Crystal record: FePt2Li (P4/mmm)

FePt2Li was built from FePt2Ni (P4/mmm) by replacing Ni by Li.

How was it computed?
We optimised the atoms and lattice with plane-wave PBEsol in VASP, keeping the symmetry. For comparison we relaxed it with the machine-learned potential MACE-MPA-0.

Computing times, on virtual CPUs of a shared server
Method | k-points | One run
PBEsol (VASP) | 10×10×11 | 2.2 min on 1 CPU
rSCAN (VASP) | 10×10×11 | 10 min on 2 CPUs
MACE-MPA-0 | n/a | under 1 s on 1 CPU
One run is the wall time to compute the 4-atom cell from scratch, at fixed geometry with those k-points, plus any analysis of its bands, orbitals and charges, which differs between methods.

The plasma energy is the unscreened one, from the bands' slopes on the Fermi surface, which was sampled on a fine grid of its own, and not on the k-mesh. It is not the plasmon's energy, which is shifted by transitions between bands. Among metals that have been measured, Drude fits to optical data mostly come within 10% of such values for simple and noble metals. They are up to about 40% lower for transition metals and their compounds, and lower still for strongly correlated ones. The mean over directions is a root mean square. Spin-orbit coupling can matter with Pt: in tests on metals with 5d elements, it lowered the plasma energy by 5% typically and 17% at most. Bulk FePt2Li was computed with parallel spins. At its relaxed geometry under PBEsol, the lower of two antiparallel starts ends about 65 meV per magnetic atom lower, so the moment, gap and stability given are not the ground state's.

Where are the atoms?
The crystal is tetragonal (P4/mmm). Its primitive cell in JSON:
{"lattice_angstrom": [[3.9441, 0.0, 0.0], [0.0, 3.9441, 0.0], [0.0, 0.0, 3.4037]], "species": ["Fe", "Li", "Pt", "Pt"], "fractional": [[0.0, 0.0, 0.0], [0.5, 0.5, 0.0], [0.5, 0.0, 0.5], [0.0, 0.5, 0.5]]}

What does the calculation predict?
Property | PBEsol | MACE-MPA-0
Formation energy (eV/atom) | −0.303 | −0.380
Spin moment per atom (μB) | 0.95 | n/a
Volume per atom (Å³) | 13.24 | 13.78
Drude plasma energy (mean over directions), in eV | 6.00 | n/a

It has no band gap in PBEsol, and the states at the Fermi level are mainly Fe d and Pt d.

What is known of its stability?
At 0 K, PBEsol finds no imaginary vibration at the zone centre.